Relaxed structures: CdO

Films of CdO were cut with (001) or (110) faces. Each has the bulk's composition, and bare surfaces. The in-plane lattice was held at the bulk's, and all atoms relaxed.

The (001) surface of CdO (Fm-3m), 11.9 Å film, relaxed in PBE (VASP):
10
Lattice="3.3819 0 0 0 3.3819 0 0 0 22.5579" pbc="T T F"
O 1.691 0.564 6.495
Cd 0 2.255 6.512
Cd 1.691 0.564 8.882
O 0 2.255 8.889
O 1.691 0.564 11.279
Cd 0 2.255 11.279
Cd 1.691 0.564 13.676
O 0 2.255 13.669
Cd 0 2.255 16.046
O 1.691 0.564 16.063

The (110) surface of CdO (Fm-3m), 11.8 Å film, relaxed in PBE (VASP):
14
Lattice="4.7828 0 0 0 3.3819 0 0 0 23.1377" pbc="T T F"
O 0 0 6.588
Cd 2.391 0 6.583
Cd 0 1.691 8.122
O 2.391 1.691 8.152
O 0 0 9.891
Cd 2.391 0 9.895
Cd 0 1.691 11.569
O 2.391 1.691 11.569
O 0 0 13.246
Cd 2.391 0 13.243
Cd 0 1.691 15.015
O 2.391 1.691 14.986
O 0 0 16.549
Cd 2.391 0 16.555
